Relaxed structures from a DFT study of In on Ga's site in Ga2O3 (C2/m)

They can include metastable forms and reference structures, such as a clean host or a free molecule. Learned potentials proposed many of the starting structures, and made any amorphous part.

A periodic cell (Ga31InO48, charge +1, net moment 1 μB), relaxed in DD-RSH-CAM:
80
Lattice="7.5168 1.5199 -5.6385 -6.1282 7.5993 -0.0024 4.7396 7.5993 5.6432" pbc="T T T"
O 3.42 6.07 -5.253
Ga 5.311 3.033 -4.617
Ga 5.31 6.023 -4.582
O 7.208 3.053 -4.272
O 1.055 7.579 -4.227
Ga 8.207 4.559 -3.976
Ga 2.068 6.073 -3.982
Ga 2.008 9.114 -3.987
O 5.013 1.501 -3.453
O 5 4.523 -3.427
O 4.984 7.457 -3.352
O 2.499 3.05 -2.204
O 2.436 6.101 -2.186
O 8.632 7.601 -2.201
O 2.461 9.087 -2.206
O 2.51 12.145 -2.201
Ga 5.454 4.567 -1.656
Ga -0.799 5.965 -1.693
Ga -0.795 9.228 -1.693
Ga 5.509 7.572 -1.618
Ga 5.458 10.675 -1.617
O 0.27 4.545 -1.36
O 6.433 9.133 -1.442
O 0.291 10.636 -1.366
O 6.454 6.052 -1.327
O 0.195 7.596 -1.296
O 6.43 12.185 -1.33
Ga 2.153 1.534 -1.054
Ga 2.195 4.56 -1.038
Ga 8.345 6.062 -1.043
Ga 2.343 7.597 -1.012
Ga 8.333 9.123 -1.045
Ga 2.21 10.632 -1.048
O 4.098 4.574 -0.38
O -2.084 5.992 -0.402
O 4.151 7.599 -0.356
O 10.213 9.116 -0.373
O -2.083 9.207 -0.406
O 4.097 10.633 -0.363
O 4.082 13.673 -0.377
O -4.209 7.597 0.328
O 2.097 9.113 0.345
O 2.031 3.062 0.37
O 2.093 6.085 0.353
O 8.174 7.603 0.367
O 8.171 10.63 0.369
O 2.059 12.142 0.376
Ga -2.197 10.696 1.041
Ga 3.933 12.144 1.032
Ga 3.915 15.187 1.008
Ga 3.971 6.088 1.056
In -2.215 7.597 1.087
Ga 3.966 9.134 1.063
O -0.107 7.6 1.173
O -0.278 4.567 1.368
O 5.866 6.082 1.381
O 5.867 9.119 1.35
O -0.268 10.631 1.353
O 5.832 12.154 1.375
Ga 0.765 6.047 1.651
Ga 6.843 7.601 1.673
Ga 0.768 9.15 1.65
Ga 6.826 10.646 1.66
Ga 0.704 12.154 1.657
O 3.625 4.591 2.201
O 3.626 7.608 2.194
O 3.612 10.64 2.207
O 3.61 13.679 2.189
O -2.533 9.262 2.27
O 1.122 9.12 3.435
O 1.119 12.159 3.439
O 1.131 15.202 3.452
Ga 4.038 7.595 3.973
Ga 4.035 10.623 3.984
Ga -2.084 12.156 3.975
O 5.007 9.115 4.261
O -1.126 13.676 4.281
Ga 0.809 10.646 4.6
Ga 0.764 13.67 4.591
O 2.687 10.627 5.272
